Relaxed structures: Mg2CdZnSe4

In Mg2CdZnSe4, a fraction x of the Se atoms was replaced by S. Every composition used one cell of 8 atoms with 4 of these sites, and the atoms and the lattice relaxed.

Mg2CdZnSe4 (I-42m), relaxed in r2SCAN+D3(BJ):
{"group": "I-42m", "cell": {"a": 5.91, "c": 11.685}, "sites": [["Cd", "2a", 0, 0, 0], ["Mg", "4d", 0, 0.5, 0.25], ["Se", "8i", 0.2359, 0.2359, 0.6247], ["Zn", "2b", 0, 0, 0.5]]}

Mg2CdZnSe3S (Cm), relaxed in PBEsol:
{"group": "Cm", "cell": {"a": 8.251, "b": 8.28, "c": 7.085, "beta": 125.32}, "sites": [["Cd", "2a", 0.0087, 0, 0.004], ["Mg", "4b", 0.4976, 0.2413, 0.4926], ["S", "2a", 0.3867, 0, 0.2469], ["Se", "2a", 0.3603, 0.5, 0.2495], ["Se", "4b", 0.3765, 0.2357, 0.7533], ["Zn", "2a", 0.496, 0, 0.0078]]}

Mg2CdZnSe3S (Cm), relaxed in r2SCAN+D3(BJ):
{"group": "Cm", "cell": {"a": 8.256, "b": 8.275, "c": 7.073, "beta": 125.39}, "sites": [["Cd", "2a", 0.4909, 0.5, 0.9959], ["Mg", "4b", 0.0025, 0.2584, 0.5071], ["S", "2a", 0.1113, 0.5, 0.7504], ["Se", "2a", 0.1391, 0, 0.7488], ["Se", "4b", 0.125, 0.2646, 0.2491], ["Zn", "2a", 0.0038, 0.5, 0.9925]]}

Mg2CdZnSe2S2 (C2), relaxed in PBEsol:
{"group": "C2", "cell": {"a": 12.745, "b": 5.781, "c": 5.774, "beta": 116.48}, "sites": [["Cd", "2a", 0, 0.9863, 0], ["Mg", "4c", 0.2499, 0.4974, 0.2672], ["S", "4c", 0.1233, 0.7365, 0.3873], ["Se", "4c", 0.1245, 0.2651, 0.8597], ["Zn", "2b", 0, 0.5157, 0.5]]}

Mg2CdZnSe2S2 (C2), relaxed in r2SCAN+D3(BJ):
{"group": "C2", "cell": {"a": 12.722, "b": 5.78, "c": 5.776, "beta": 116.51}, "sites": [["Cd", "2a", 0, 0.9858, 0], ["Mg", "4c", 0.2499, 0.4979, 0.2665], ["S", "4c", 0.1247, 0.7362, 0.3895], ["Se", "4c", 0.1254, 0.2655, 0.8607], ["Zn", "2b", 0, 0.5151, 0.5]]}

Mg2CdZnSeS3 (Cm), relaxed in r2SCAN:
{"group": "Cm", "cell": {"a": 8.122, "b": 8.111, "c": 6.943, "beta": 125.43}, "sites": [["Cd", "2a", 0.005, 0, 0.9956], ["Mg", "4b", 0.0045, 0.2581, 0.507], ["S", "2a", 0.3893, 0, 0.2491], ["S", "4b", 0.3742, 0.2351, 0.7494], ["Se", "2a", 0.3596, 0.5, 0.2501], ["Zn", "2a", 0.4887, 0, 0.9924]]}

Mg2CdZnSeS3 (Cm), relaxed in PBEsol:
{"group": "Cm", "cell": {"a": 8.085, "b": 8.064, "c": 6.915, "beta": 125.42}, "sites": [["Cd", "2a", 0.0049, 0, 0.9958], ["Mg", "4b", 0.0049, 0.2584, 0.5073], ["S", "2a", 0.3874, 0, 0.2464], ["S", "4b", 0.3755, 0.2356, 0.7514], ["Se", "2a", 0.3587, 0.5, 0.2483], ["Zn", "2a", 0.4882, 0, 0.9921]]}

Mg2CdZnSeS3 (Cm), relaxed in r2SCAN+D3(BJ):
{"group": "Cm", "cell": {"a": 8.083, "b": 8.071, "c": 6.904, "beta": 125.46}, "sites": [["Cd", "2a", 0.005, 0, 0.9955], ["Mg", "4b", 0.0046, 0.2581, 0.507], ["S", "2a", 0.3893, 0, 0.2493], ["S", "4b", 0.3741, 0.2351, 0.7492], ["Se", "2a", 0.3596, 0.5, 0.2504], ["Zn", "2a", 0.4887, 0, 0.9924]]}

Mg2CdZnS4 (I-42m), relaxed in r2SCAN+D3(BJ):
{"group": "I-42m", "cell": {"a": 5.643, "c": 11.119}, "sites": [["Cd", "2a", 0, 0, 0], ["Mg", "4d", 0, 0.5, 0.25], ["S", "8i", 0.2347, 0.2347, 0.6253], ["Zn", "2b", 0, 0, 0.5]]}
